Relaxed structures: Ba2TiSe4

Films of Ba2TiSe4 with (100) faces were cut to different thicknesses. Each has the bulk's composition, and bare surfaces. Indices refer to the conventional cell of the ordered crystal (I4/mmm). The in-plane lattice was held at the bulk's, and all atoms relaxed.

Ba2TiSe4 (I4/mmm), relaxed in r2SCAN:
{"group": "I4/mmm", "cell": {"a": 4.977, "c": 16.438}, "sites": [["Ba", "4e", 0, 0, 0.3576], ["Se", "4c", 0, 0.5, 0], ["Se", "4e", 0, 0, 0.1608], ["Ti", "2a", 0, 0, 0]]}

Ba2TiSe4 (I4/mmm), relaxed in PBEsol:
{"group": "I4/mmm", "cell": {"a": 4.909, "c": 16.188}, "sites": [["Ba", "4e", 0, 0, 0.3578], ["Se", "4c", 0, 0.5, 0], ["Se", "4e", 0, 0, 0.1617], ["Ti", "2a", 0, 0, 0]]}

The (100) surface of Ba2TiSe4 (I4/mmm), 4.9 Å film, relaxed in r2SCAN:
14
Lattice="16.439 0 0 0 4.977 0 0 0 15.4544" pbc="T T F"
Se 0 0 5.88
Se 8.22 0 6.652
Ba 2.429 2.489 6.674
Ba 14.01 2.489 6.674
Se 5.688 2.489 6.764
Se 10.751 2.489 6.764
Ti 8.22 2.489 7.165
Ti 0 0 8.29
Se 2.532 0 8.691
Se 13.907 0 8.691
Ba 5.79 0 8.78
Ba 10.649 0 8.78
Se 0 2.489 8.802
Se 8.22 2.489 9.574

The (100) surface of Ba2TiSe4 (I4/mmm), 4.9 Å film, relaxed in PBEsol:
14
Lattice="16.1877 0 0 0 4.9087 0 0 0 15.4544" pbc="T T F"
Se 0 0 5.905
Se 8.094 0 6.635
Ba 2.377 2.454 6.685
Ba 13.811 2.454 6.685
Se 5.583 2.454 6.765
Se 10.605 2.454 6.765
Ti 8.094 2.454 7.148
Ti 0 0 8.307
Se 2.511 0 8.689
Se 13.677 0 8.689
Ba 5.717 0 8.77
Ba 10.471 0 8.77
Se 0 2.454 8.819
Se 8.094 2.454 9.549

The (100) surface of Ba2TiSe4 (I4/mmm), 7.4 Å film, relaxed in r2SCAN:
21
Lattice="16.439 0 0 0 4.977 0 0 0 17.9088" pbc="T T F"
Se 8.22 0 6.163
Se 0 0 6.32
Se 5.618 2.489 6.59
Ti 8.22 2.489 6.588
Se 10.821 2.489 6.59
Ba 2.405 2.489 6.728
Ba 14.034 2.489 6.728
Ti 0 0 8.954
Se 2.654 0 8.954
Ba 5.964 0 8.954
Ba 10.475 0 8.954
Se 13.785 0 8.954
Se 0 2.489 8.954
Se 8.22 2.489 8.954
Ba 2.405 2.489 11.181
Ba 14.034 2.489 11.181
Se 5.618 2.489 11.319
Ti 8.22 2.489 11.321
Se 10.821 2.489 11.319
Se 0 0 11.589
Se 8.22 0 11.746

The (100) surface of Ba2TiSe4 (I4/mmm), 7.4 Å film, relaxed in PBEsol:
21
Lattice="16.1877 0 0 0 4.9087 0 0 0 17.9088" pbc="T T F"
Se 8.094 0 6.19
Se 0 0 6.344
Se 5.522 2.454 6.627
Ti 8.094 2.454 6.61
Se 10.666 2.454 6.627
Ba 2.353 2.454 6.77
Ba 13.835 2.454 6.77
Ti 0 0 8.954
Se 2.637 0 8.954
Ba 5.883 0 8.954
Ba 10.305 0 8.954
Se 13.551 0 8.954
Se 0 2.454 8.954
Se 8.094 2.454 8.954
Ba 2.353 2.454 11.139
Ba 13.835 2.454 11.139
Se 5.522 2.454 11.281
Ti 8.094 2.454 11.299
Se 10.666 2.454 11.281
Se 0 0 11.564
Se 8.094 0 11.718

The (100) surface of Ba2TiSe4 (I4/mmm), 9.8 Å film, relaxed in r2SCAN:
28
Lattice="16.439 0 0 0 4.977 0 0 0 20.3632" pbc="T T F"
Se 0 0 6.067
Se 8.22 0 6.313
Se 5.636 2.489 6.6
Se 10.803 2.489 6.6
Ba 2.484 2.489 6.706
Ba 13.955 2.489 6.706
Ti 8.22 2.489 6.782
Ti 0 0 8.505
Se 2.622 0 8.8
Ba 5.941 0 8.795
Ba 10.498 0 8.795
Se 13.817 0 8.8
Se 0 2.489 8.843
Se 8.22 2.489 9.136
Se 0 0 11.227
Se 8.22 0 11.52
Ba 2.278 2.489 11.568
Se 5.597 2.489 11.563
Se 10.842 2.489 11.563
Ba 14.161 2.489 11.568
Ti 8.22 2.489 11.859
Ti 0 0 13.581
Ba 5.736 0 13.658
Ba 10.703 0 13.658
Se 2.583 0 13.763
Se 13.856 0 13.763
Se 0 2.489 14.05
Se 8.22 2.489 14.296

The (100) surface of Ba2TiSe4 (I4/mmm), 9.8 Å film, relaxed in PBEsol:
28
Lattice="16.1877 0 0 0 4.9087 0 0 0 20.3632" pbc="T T F"
Se 0 0 6.116
Se 8.094 0 6.36
Se 5.537 2.454 6.663
Se 10.65 2.454 6.663
Ba 2.421 2.454 6.765
Ti 8.094 2.454 6.826
Ba 13.767 2.454 6.765
Ti 0 0 8.55
Se 2.602 0 8.832
Ba 5.851 0 8.829
Ba 10.337 0 8.829
Se 13.586 0 8.832
Se 0 2.454 8.895
Se 8.094 2.454 9.168
Se 0 0 11.195
Se 8.094 0 11.469
Ba 2.243 2.454 11.534
Se 5.492 2.454 11.531
Se 10.695 2.454 11.531
Ba 13.945 2.454 11.534
Ti 8.094 2.454 11.814
Ti 0 0 13.537
Ba 5.673 0 13.598
Ba 10.514 0 13.598
Se 2.557 0 13.7
Se 13.631 0 13.7
Se 0 2.454 14.003
Se 8.094 2.454 14.247

The (100) surface of Ba2TiSe4 (I4/mmm), 12.3 Å film, relaxed in r2SCAN:
35
Lattice="16.439 0 0 0 4.977 0 0 0 22.8176" pbc="T T F"
Se 8.22 0 6.14
Se 0 0 6.227
Se 5.63 2.489 6.544
Se 10.81 2.489 6.544
Ti 8.22 2.489 6.577
Ba 2.433 2.489 6.744
Ba 14.006 2.489 6.744
Ti 0 0 8.75
Ba 5.936 0 8.824
Ba 10.503 0 8.824
Se 2.64 0 8.888
Se 13.799 0 8.888
Se 0 2.489 8.922
Se 8.22 2.489 8.942
Se 0 0 11.409
Se 8.22 0 11.409
Ba 2.318 2.489 11.409
Se 5.562 2.489 11.409
Ti 8.22 2.489 11.409
Se 10.877 2.489 11.409
Ba 14.121 2.489 11.409
Se 2.64 0 13.929
Se 13.799 0 13.929
Se 0 2.489 13.896
Se 8.22 2.489 13.875
Ba 5.936 0 13.993
Ba 10.503 0 13.993
Ti 0 0 14.067
Ba 2.433 2.489 16.074
Ba 14.006 2.489 16.074
Ti 8.22 2.489 16.24
Se 5.63 2.489 16.274
Se 10.81 2.489 16.274
Se 0 0 16.591
Se 8.22 0 16.677

The (100) surface of Ba2TiSe4 (I4/mmm), 12.3 Å film, relaxed in PBEsol:
35
Lattice="16.1877 0 0 0 4.9087 0 0 0 22.8176" pbc="T T F"
Se 8.094 0 6.199
Se 0 0 6.292
Se 5.533 2.454 6.617
Ti 8.094 2.454 6.624
Se 10.655 2.454 6.617
Ba 2.376 2.454 6.824
Ba 13.812 2.454 6.824
Ti 0 0 8.802
Se 2.619 0 8.939
Ba 5.858 0 8.877
Ba 10.33 0 8.877
Se 13.569 0 8.939
Se 0 2.454 8.976
Se 8.094 2.454 8.972
Se 0 0 11.409
Se 8.094 0 11.409
Ba 2.289 2.454 11.409
Se 5.462 2.454 11.409
Ti 8.094 2.454 11.409
Se 10.726 2.454 11.409
Ba 13.899 2.454 11.409
Se 0 2.454 13.841
Se 8.094 2.454 13.846
Se 2.619 0 13.879
Ba 5.858 0 13.941
Ba 10.33 0 13.941
Se 13.569 0 13.879
Ti 0 0 14.015
Ba 2.376 2.454 15.993
Ba 13.812 2.454 15.993
Se 5.533 2.454 16.2
Ti 8.094 2.454 16.194
Se 10.655 2.454 16.2
Se 0 0 16.526
Se 8.094 0 16.618
